Magnetic moments of Sr4VO6 (R-3c)

The starting structure is that of Sr4PdO6 (R-3c), with Pd replaced by V.

VASP relaxed the atoms and the lattice in PBE+U, with PBE PAW potentials (O, V_pv, Sr_sv), a 520 eV cutoff, Gaussian smearing of 0.05 eV, U = 3.25 eV on V d and 3×3×3 k-points along the computed cell's own vectors. r2SCAN was run once at that geometry, with no U, from the same starting spins. The spins are collinear and spin–orbit coupling is left out, so no moment has an orbital part. An atom's moment is the part within a sphere round it, so the atoms' moments needn't add up to the cell's. In a test, such moments on V to Ni lay typically 0.2 to 0.4 μB from measured ordered moments. In a test, a search of spin orders like the one below ended with antiparallel spins for three in four known antiferromagnets, and with parallel ones for seven in eight ferromagnets.

Computing times, on virtual CPUs of a shared Intel Xeon server
Method | k-points | Work | Runs | Total CPU time
PBE+U (VASP) | 3×3×3 | 1 cell of 22 atoms, relaxed | 5 | 32 min
r2SCAN (VASP) | 3×3×3 | 1 cell of 22 atoms, fixed geometry | 1 | 17 min
A total includes any relaxation, mostly from another method's geometry, and further runs for band edges, spin states, other properties or references, whose cells and meshes can differ.

The PBE+U formation energy is against the pure elements, each relaxed by the same method but with no U on V. It includes the fitted corrections of Wang et al. (2021) that the Materials Project uses: −0.687 eV for each O and −1.700 eV for each V. In a test on known compounds, such values lay typically 0.05 eV per atom from measured enthalpies, and over 0.18 in one case of ten. It doesn't show whether the crystal is stable against other compounds.

The crystal is trigonal (R-3c). Its 22-atom cell in fractional coordinates:
a, b, c = 6.923, 6.923, 6.923 Å; α, β, γ = 90.47°, 90.47°, 90.47°
O 0.2765 0.9428 0.0701
O 0.0701 0.2765 0.9428
O 0.9428 0.0701 0.2765
O 0.5572 0.2235 0.4299
O 0.4299 0.5572 0.2235
O 0.2235 0.4299 0.5572
O 0.7235 0.0572 0.9299
O 0.9299 0.7235 0.0572
O 0.0572 0.9299 0.7235
O 0.4428 0.7765 0.5701
O 0.7765 0.5701 0.4428
O 0.5701 0.4428 0.7765
V 0.5 0.5 0.5
V 0 0 0
Sr 0.75 0.75 0.75
Sr 0.25 0.25 0.25
Sr 0.6139 0.8861 0.25
Sr 0.25 0.6139 0.8861
Sr 0.8861 0.25 0.6139
Sr 0.3861 0.1139 0.75
Sr 0.75 0.3861 0.1139
Sr 0.1139 0.75 0.3861

Spin moments in μB, in the same order of atoms:
PBE+U: 0.01 0.01 0.01 −0.01 −0.01 −0.01 0.01 0.01 0.01 −0.01 −0.01 −0.01 0.98 −0.98 0.00 0.00 0.00 0.00 0.00 0.00 0.00 0.00
r2SCAN: 0.01 0.01 0.01 −0.01 −0.01 −0.01 0.01 0.01 0.01 −0.01 −0.01 −0.01 0.95 −0.95 0.00 0.00 0.00 0.00 0.00 0.00 0.00 0.00

Net spin moment of the 22-atom cell: PBE+U gives 0.00 μB, r2SCAN gives 0.00 μB
Formation energy: PBE+U gives −2.988 eV/atom
Volume: PBE+U gives 15.08 Å³ per atom

In PBE+U the state given has antiparallel spins that cancel, and a gap at the computed k-points. Its spins started with sizes of 3 μB on V. The crystal was first relaxed from a start with parallel spins, and one other pattern of signs was then tried at that geometry. That lay 2 meV per atom of V below the first state, so it was relaxed in its turn and is the one given. The first had parallel spins, with a net moment of 2.00 μB for this cell. So small a difference leaves the true order open. The relaxation kept the symmetry of the atoms and their starting spins. Any distortions of under 0.02 Å were then averaged out.